Sr3VRuO7 (I4mm)

The starting structure is that of Sr3RuMnO7 (I4mm), with Mn replaced by V.

Method
VASP relaxed the atoms and the lattice in PBE+U, with PBE PAW potentials (O, V_pv, Sr_sv, Ru_pv), a 520 eV cutoff, Gaussian smearing of 0.05 eV, U = 3.25 eV on V d and 4×4×4 k-points along the computed cell's own vectors. r2SCAN was run once at that geometry, with no U, from the same starting spins. The spins are collinear and spin–orbit coupling is left out, so no moment has an orbital part. An atom's moment is the part within a sphere round it, so the atoms' moments needn't add up to the cell's. In a test, such moments on V to Ni lay typically 0.2 to 0.4 μB from measured ordered moments. In a test, a search of spin orders like the one below ended with antiparallel spins for three in four known antiferromagnets, and with parallel ones for seven in eight ferromagnets.

Computing times, on virtual CPUs of a shared Intel Xeon server
Method | k-points | Work | Runs | Total CPU time
PBE+U (VASP) | 4×4×4 | 1 cell of 24 atoms, relaxed | 9 | 16 h
r2SCAN (VASP) | 4×4×4 | 1 cell of 24 atoms, fixed geometry | 1 | 1.9 h
A total includes any relaxation, mostly from another method's geometry, and further runs for band edges, spin states, other properties or references, whose cells and meshes can differ.

In a metal, r2SCAN tends to overstate moments. The PBE+U formation energy is against the pure elements, each relaxed by the same method but with no U on V. It includes the fitted corrections of Wang et al. (2021) that the Materials Project uses: −0.687 eV for each O and −1.700 eV for each V. In a test on known compounds, such values lay typically 0.05 eV per atom from measured enthalpies, and over 0.18 in one case of ten. It doesn't show whether the crystal is stable against other compounds.

Results
Net spin moment of the 24-atom cell: PBE+U gives 0.00 μB, r2SCAN gives 0.00 μB
Formation energy: PBE+U gives −2.684 eV/atom
Volume: PBE+U gives 13.16 Å³ per atom

In PBE+U the state given has antiparallel spins that cancel, and no gap or one of under 0.1 eV. Its spins started with sizes of 3 μB on V and 2 μB on Ru. The cell was doubled to hold this order. The crystal was first relaxed from a start with parallel spins, and two other patterns of signs were then tried at that geometry. The lower lay 30 meV per atom of Ru or V below the first state, so it was relaxed in its turn and is the one given. The first had parallel spins, with a net moment of 5.84 μB for this cell. An order that wasn't tried may lie lower. The relaxation kept the symmetry of the atoms and their starting spins. Any distortions of under 0.02 Å were then averaged out. r2SCAN reached another spin state than PBE+U did.

Structure
The crystal is tetragonal (I4mm). Its 24-atom cell in extended XYZ format, in Å:
24
Lattice="3.9353 3.9353 0 -3.9353 3.9353 0 -1.9676 1.9676 10.2" pbc="T T T"
O -1.968 5.903 6.288
O 0 3.935 4.019
O -3.935 5.903 8.233
O -1.968 7.871 8.233
O 1.968 3.935 1.968
O 0 1.968 1.968
O -1.968 5.903 10.135
O -1.968 1.968 6.288
O -3.935 3.935 4.019
O 0 5.903 8.233
O -1.968 3.935 8.233
O -1.968 3.935 1.968
O 0 5.903 1.968
O -1.968 1.968 10.135
V -1.968 5.903 8.201
V -1.968 1.968 8.201
Sr -1.968 5.903 3.787
Sr 0 3.935 6.496
Sr 0 3.935 10.095
Sr -1.968 1.968 3.787
Sr -3.935 3.935 6.496
Sr -3.935 3.935 10.095
Ru 0 3.935 1.974
Ru -3.935 3.935 1.974

Spin moments in μB, in the same order of atoms:
PBE+U: −0.03 0.00 0.00 0.00 0.00 0.00 −0.02 0.03 0.00 0.00 0.00 0.00 0.00 0.02 0.98 −0.98 0.00 0.00 0.00 0.00 0.00 0.00 −0.02 0.02
r2SCAN: −0.03 −0.02 0.00 0.00 0.00 0.00 −0.06 0.03 0.02 0.00 0.00 0.00 0.00 0.06 0.82 −0.82 0.00 0.00 0.00 0.00 0.00 0.00 −0.82 0.82